Relaxed structures: YNi2B2C

In YNi2B2C, every Y atom was replaced by La or Lu. Each began in the structure of YNi2B2C, and the atoms and the lattice relaxed within its symmetry.

YNi2B2C (I4/mmm), relaxed in PW91 (GPAW):
{"group": "I4/mmm", "cell": {"a": 3.537, "c": 10.429}, "sites": [["B", "4e", 0, 0, 0.143], ["C", "2a", 0, 0, 0], ["Ni", "4d", 0, 0.5, 0.25], ["Y", "2b", 0, 0, 0.5]]}

LaNi2B2C (I4/mmm), relaxed in PBEsol (VASP):
{"group": "I4/mmm", "cell": {"a": 3.748, "c": 9.722}, "sites": [["B", "4e", 0, 0, 0.1535], ["C", "2a", 0, 0, 0], ["La", "2b", 0, 0, 0.5], ["Ni", "4d", 0, 0.5, 0.25]]}

LuNi2B2C (I4/mmm), relaxed in PBEsol (VASP):
{"group": "I4/mmm", "cell": {"a": 3.434, "c": 10.451}, "sites": [["B", "4e", 0, 0, 0.1427], ["C", "2a", 0, 0, 0], ["Lu", "2b", 0, 0, 0.5], ["Ni", "4d", 0, 0.5, 0.25]]}

LuNi2B2C (I4/mmm), relaxed in PW91 (GPAW):
{"group": "I4/mmm", "cell": {"a": 3.47, "c": 10.549}, "sites": [["B", "4e", 0, 0, 0.1412], ["C", "2a", 0, 0, 0], ["Lu", "2b", 0, 0, 0.5], ["Ni", "4d", 0, 0.5, 0.25]]}
